Relaxed structures: LuAuSn

In LuAuSn, every Lu atom was replaced by Mg or Sc. Each began in the structure of LuAuSn, and the atoms and the lattice relaxed within its symmetry.

LuAuSn (F-43m), relaxed in r2SCAN (VASP):
{"group": "F-43m", "cell": {"a": 6.61}, "sites": [["Au", "4d", 0.25, 0.25, 0.75], ["Lu", "4b", 0, 0, 0.5], ["Sn", "4a", 0, 0, 0]]}

LuAuSn (F-43m), relaxed in WC (GPAW):
{"group": "F-43m", "cell": {"a": 6.568}, "sites": [["Au", "4d", 0.25, 0.25, 0.75], ["Lu", "4b", 0, 0, 0.5], ["Sn", "4a", 0, 0, 0]]}

LuAuSn (F-43m), relaxed in SCAN (VASP):
{"group": "F-43m", "cell": {"a": 6.54}, "sites": [["Au", "4d", 0.25, 0.25, 0.75], ["Lu", "4b", 0, 0, 0.5], ["Sn", "4a", 0, 0, 0]]}

MgAuSn (F-43m), relaxed in r2SCAN (VASP):
{"group": "F-43m", "cell": {"a": 6.436}, "sites": [["Au", "4d", 0.25, 0.25, 0.75], ["Mg", "4b", 0, 0, 0.5], ["Sn", "4a", 0, 0, 0]]}

MgAuSn (F-43m), relaxed in WC (GPAW):
{"group": "F-43m", "cell": {"a": 6.43}, "sites": [["Au", "4d", 0.25, 0.25, 0.75], ["Mg", "4b", 0, 0, 0.5], ["Sn", "4a", 0, 0, 0]]}

ScAuSn (F-43m), relaxed in WC (GPAW):
{"group": "F-43m", "cell": {"a": 6.428}, "sites": [["Au", "4d", 0.25, 0.25, 0.75], ["Sc", "4b", 0, 0, 0.5], ["Sn", "4a", 0, 0, 0]]}

ScAuSn (F-43m), relaxed in SCAN (VASP):
{"group": "F-43m", "cell": {"a": 6.418}, "sites": [["Au", "4d", 0.25, 0.25, 0.75], ["Sc", "4b", 0, 0, 0.5], ["Sn", "4a", 0, 0, 0]]}

ScAuSn (F-43m), held on the lattice of LuAuSn, relaxed in r2SCAN (VASP):
{"group": "F-43m", "cell": {"a": 6.61}, "sites": [["Au", "4d", 0.25, 0.25, 0.75], ["Sc", "4b", 0, 0, 0.5], ["Sn", "4a", 0, 0, 0]]}

ScAuSn (F-43m), held on the lattice of LuAuSn, relaxed in PBEsol (VASP):
{"group": "F-43m", "cell": {"a": 6.558}, "sites": [["Au", "4d", 0.25, 0.25, 0.75], ["Sc", "4b", 0, 0, 0.5], ["Sn", "4a", 0, 0, 0]]}

ScAuSn (F-43m), held on the lattice of LuAuSn, relaxed in WC (GPAW):
{"group": "F-43m", "cell": {"a": 6.568}, "sites": [["Au", "4d", 0.25, 0.25, 0.75], ["Sc", "4b", 0, 0, 0.5], ["Sn", "4a", 0, 0, 0]]}

ScAuSn (F-43m), held on the lattice of LuAuSn, relaxed in SCAN (VASP):
{"group": "F-43m", "cell": {"a": 6.54}, "sites": [["Au", "4d", 0.25, 0.25, 0.75], ["Sc", "4b", 0, 0, 0.5], ["Sn", "4a", 0, 0, 0]]}
